Relaxed structures: TaWC2

One point defect at a time was put into TaWC2: C vacancy (next to 4 Ta and 2 W); Ta vacancy. The perfect cell has 32 atoms. Its lattice was held, and the atoms relaxed.

A neutral C vacancy (next to 4 Ta and 2 W) in TaWC2 (Pmm2), 32-atom cell, relaxed in r2SCAN (VASP):
{"group": "Fmm2", "cell": {"a": 11.426, "b": 11.917, "c": 10.32}, "sites": [["C", "4a", 0, 0, 0.8381], ["C", "8b", 0.25, 0.25, 0.3359], ["C", "8c", 0, 0.1229, 0.5764], ["C", "8c", 0, 0.1243, 0.0815], ["C", "8c", 0, 0.2477, 0.3373], ["C", "8d", 0.2478, 0, 0.3374], ["C", "16e", 0.2497, 0.1254, 0.5806], ["Ta", "16e", 0.125, 0.1248, 0.751], ["Ta", "16e", 0.1278, 0.127, 0.2491], ["W", "8d", 0.1249, 0, 0.999], ["W", "8d", 0.127, 0, 0.5021], ["W", "16e", 0.1246, 0.2493, 0.4989]]}

A neutral C vacancy (next to 4 Ta and 2 W) in TaWC2 (Pmm2), 32-atom cell, relaxed in PBE (VASP):
{"group": "Fmm2", "cell": {"a": 11.468, "b": 11.94, "c": 10.346}, "sites": [["C", "4a", 0, 0, 0.8381], ["C", "8b", 0.25, 0.25, 0.3361], ["C", "8c", 0, 0.1228, 0.5765], ["C", "8c", 0, 0.1246, 0.0813], ["C", "8c", 0, 0.2478, 0.3373], ["C", "8d", 0.248, 0, 0.3377], ["C", "16e", 0.2497, 0.1254, 0.5806], ["Ta", "16e", 0.125, 0.1248, 0.7509], ["Ta", "16e", 0.1276, 0.1267, 0.2492], ["W", "8d", 0.1249, 0, 0.999], ["W", "8d", 0.1269, 0, 0.5019], ["W", "16e", 0.1246, 0.2493, 0.4988]]}

A neutral Ta vacancy in TaWC2 (Pmm2), 32-atom cell, relaxed in PBE (VASP):
{"group": "Fmm2", "cell": {"a": 11.468, "b": 11.94, "c": 10.346}, "sites": [["C", "8d", 0.1262, 0, 0.3324], ["C", "8d", 0.1262, 0, 0.8154], ["C", "16e", 0.1212, 0.2497, 0.83], ["C", "16e", 0.1261, 0.124, 0.5847], ["C", "16e", 0.1297, 0.1355, 0.0967], ["Ta", "4a", 0, 0, 0.5007], ["Ta", "8b", 0.25, 0.25, 0.4962], ["Ta", "8c", 0, 0.2458, 0.0055], ["Ta", "8d", 0.2417, 0, 0.0006], ["W", "8c", 0, 0.1221, 0.7459], ["W", "8c", 0, 0.1284, 0.2471], ["W", "16e", 0.2498, 0.1236, 0.75]]}
